Nb2Fe21C6 (Fm-3m)

The starting structure is that of Ta2Ni21B6 (Fm-3m), with Ni replaced by Fe, B replaced by C, and Ta replaced by Nb.

VASP relaxed the atoms and the lattice in PBE, with PBE PAW potentials (C, Fe_pv, Nb_pv), a 520 eV cutoff, Gaussian smearing of 0.1 eV and 5×5×5 k-points along the computed cell's own vectors. The spins are collinear and spin–orbit coupling is left out, so no moment has an orbital part. An atom's moment is the part within a sphere round it, so the atoms' moments needn't add up to the cell's. In a test, such moments on V to Ni lay typically 0.2 to 0.4 μB from measured ordered moments.

Computing times, on virtual CPUs of a shared server
Method | k-points | Work | Runs | Total CPU time
PBE (VASP) | 5×5×5 | 1 cell of 29 atoms, relaxed | 3 | 3.2 h
A total includes any relaxation, mostly from another method's geometry, and further runs for band edges, spin states, other properties or references, whose cells and meshes can differ.

The PBE formation energy is against the pure elements, each relaxed by the same method, and has no fitted corrections. In a test on known compounds, such values lay typically 0.05 eV per atom from measured enthalpies, and over 0.18 in one case of ten. It doesn't show whether the crystal is stable against other compounds.

The crystal is cubic (Fm-3m). Its 29-atom cell in extended XYZ format, in Å:
29
Lattice="0 5.2675 5.2675 5.2675 0 5.2675 5.2675 5.2675 0" pbc="T T T"
C 5.268 5.268 7.613
C 5.268 2.922 5.268
C 2.922 5.268 5.268
C 5.268 5.268 2.922
C 5.268 7.613 5.268
C 7.613 5.268 5.268
Fe 0 0 0
Fe 4.063 4.063 6.472
Fe 4.063 6.472 4.063
Fe 6.472 4.063 4.063
Fe 6.472 6.472 6.472
Fe 6.472 6.472 4.063
Fe 6.472 4.063 6.472
Fe 4.063 6.472 6.472
Fe 4.063 4.063 4.063
Fe 1.786 1.786 0
Fe 1.786 5.268 3.482
Fe 5.268 1.786 3.482
Fe 1.786 3.482 5.268
Fe 1.786 0 1.786
Fe 5.268 3.482 1.786
Fe 3.482 1.786 5.268
Fe 3.482 5.268 1.786
Fe 0 1.786 1.786
Fe 3.482 3.482 0
Fe 3.482 0 3.482
Fe 0 3.482 3.482
Nb 7.901 7.901 7.901
Nb 2.634 2.634 2.634

Spin moments in μB, in the same order of atoms:
PBE: −0.10 −0.10 −0.10 −0.10 −0.10 −0.10 2.47 1.32 1.32 1.32 1.32 1.32 1.32 1.32 1.32 2.15 2.15 2.15 2.15 2.15 2.15 2.15 2.15 2.15 2.15 2.15 2.15 −0.64 −0.64

Property | Method and value
Net spin moment of the 29-atom cell | PBE gives 36.36 μB
Formation energy | PBE gives −0.023 eV/atom
Volume | PBE gives 10.08 Å³ per atom

In PBE the state given has antiparallel spins that don't cancel, and no gap or one of under 0.1 eV. Its spins started with sizes of 3 μB on Fe. The crystal was relaxed from a start with parallel spins. No other order was tried, so the true one is left open. The relaxation kept the symmetry of the atoms and their starting spins. Any distortions of under 0.02 Å were then averaged out.